Relaxed structures: HoCu2In

In HoCu2In, one Cu atom in 16 was replaced by Mn or Fe. All runs used one cell of 32 atoms, in which the atoms and the lattice relaxed.

HoCu2In (Fm-3m), spin-polarized, relaxed in PBEsol:
{"group": "Fm-3m", "cell": {"a": 6.536}, "sites": [["Cu", "8c", 0.25, 0.25, 0.25], ["Ho", "4a", 0, 0, 0], ["In", "4b", 0, 0, 0.5]]}

HoCu2In (Fm-3m), spin-polarized, relaxed in r2SCAN:
{"group": "Fm-3m", "cell": {"a": 6.574}, "sites": [["Cu", "8c", 0.25, 0.25, 0.25], ["Ho", "4a", 0, 0, 0], ["In", "4b", 0, 0, 0.5]]}

Mn substituting for Cu in HoCu2In (Fm-3m), 1 in 16, spin-polarized, relaxed in PBEsol:
{"group": "F-43m", "cell": {"a": 13.086}, "sites": [["Cu", "4b", 0, 0, 0.5], ["Cu", "4c", 0.25, 0.25, 0.25], ["Cu", "4d", 0.25, 0.25, 0.75], ["Cu", "24f", 0, 0, 0.2457], ["Cu", "24g", 0.0005, 0.25, 0.75], ["Ho", "16e", 0.1246, 0.1246, 0.6246], ["Ho", "16e", 0.1269, 0.1269, 0.1269], ["In", "16e", 0.1242, 0.1242, 0.3758], ["In", "16e", 0.1261, 0.1261, 0.8739], ["Mn", "4a", 0, 0, 0]]}

Mn substituting for Cu in HoCu2In (Fm-3m), 1 in 16, spin-polarized, relaxed in r2SCAN:
{"group": "F-43m", "cell": {"a": 13.16}, "sites": [["Cu", "4b", 0, 0, 0.5], ["Cu", "4c", 0.25, 0.25, 0.25], ["Cu", "4d", 0.25, 0.25, 0.75], ["Cu", "24f", 0, 0, 0.2449], ["Cu", "24g", 0.0008, 0.25, 0.75], ["Ho", "16e", 0.1243, 0.1243, 0.6243], ["Ho", "16e", 0.1279, 0.1279, 0.1279], ["In", "16e", 0.124, 0.124, 0.376], ["In", "16e", 0.1267, 0.1267, 0.8733], ["Mn", "4a", 0, 0, 0]]}
